Relaxed structures: Ge

In pure Ge, one Ge atom in 32 was replaced by Al or Sn. All runs used one cell of 32 atoms, in which the atoms and the lattice relaxed.

Al substituting for Ge in Ge (Fd-3m), 1 in 32, relaxed in PBE (VASP):
{"group": "I-43m", "cell": {"a": 11.524}, "sites": [["Al", "2a", 0, 0, 0], ["Ge", "6b", 0, 0, 0.5], ["Ge", "8c", 0.1246, 0.1246, 0.1246], ["Ge", "24g", 0.002, 0.2502, 0.2502], ["Ge", "24g", 0.1244, 0.1244, 0.6258]]}

Al substituting for Ge in Ge (Fd-3m), 1 in 32, relaxed in PBEsol (GPAW):
{"group": "I-43m", "cell": {"a": 11.376}, "sites": [["Al", "2a", 0, 0, 0], ["Ge", "6b", 0, 0, 0.5], ["Ge", "8c", 0.1249, 0.1249, 0.1249], ["Ge", "24g", 0.0018, 0.2503, 0.2503], ["Ge", "24g", 0.1244, 0.1244, 0.6257]]}

Sn substituting for Ge in Ge (Fd-3m), 1 in 32, relaxed in PBE (VASP):
{"group": "I-43m", "cell": {"a": 11.569}, "sites": [["Ge", "6b", 0, 0, 0.5], ["Ge", "8c", 0.1314, 0.1314, 0.1314], ["Ge", "24g", 0.0004, 0.2519, 0.2519], ["Ge", "24g", 0.1239, 0.1239, 0.625], ["Sn", "2a", 0, 0, 0]]}

Sn substituting for Ge in Ge (Fd-3m), 1 in 32, relaxed in r2SCAN+rVV10 (VASP):
{"group": "I-43m", "cell": {"a": 11.39}, "sites": [["Ge", "6b", 0, 0, 0.5], ["Ge", "8c", 0.1315, 0.1315, 0.1315], ["Ge", "24g", 0.0004, 0.2519, 0.2519], ["Ge", "24g", 0.1239, 0.1239, 0.625], ["Sn", "2a", 0, 0, 0]]}
